Relaxed structures: NbP

One point defect at a time was put into NbP: P vacancy; Nb vacancy; P-on-Nb antisite. The perfect cell has 36 atoms. Its lattice was held, and the atoms relaxed.

A neutral P-on-Nb antisite in NbP (I41md), 36-atom cell, relaxed in PBE:
{"group": "Imm2", "cell": {"a": 10.033, "b": 10.033, "c": 11.456}, "sites": [["Nb", "2b", 0, 0.5, 0.4134], ["Nb", "4c", 0.1656, 0.5, 0.6641], ["Nb", "4c", 0.1661, 0, 0.9133], ["Nb", "4d", 0, 0.166, 0.415], ["Nb", "4d", 0, 0.3383, 0.1635], ["Nb", "8e", 0.1655, 0.1671, 0.6646], ["Nb", "8e", 0.1659, 0.3317, 0.9145], ["P", "2a", 0, 0, 0.2328], ["P", "2a", 0, 0, 0.7464], ["P", "2b", 0, 0.5, 0.995], ["P", "4c", 0.1682, 0, 0.499], ["P", "4c", 0.1682, 0.5, 0.2476], ["P", "4d", 0, 0.1675, 0.0027], ["P", "4d", 0, 0.3339, 0.7471], ["P", "8e", 0.1676, 0.3354, 0.4968], ["P", "8e", 0.1676, 0.1711, 0.2479]]}
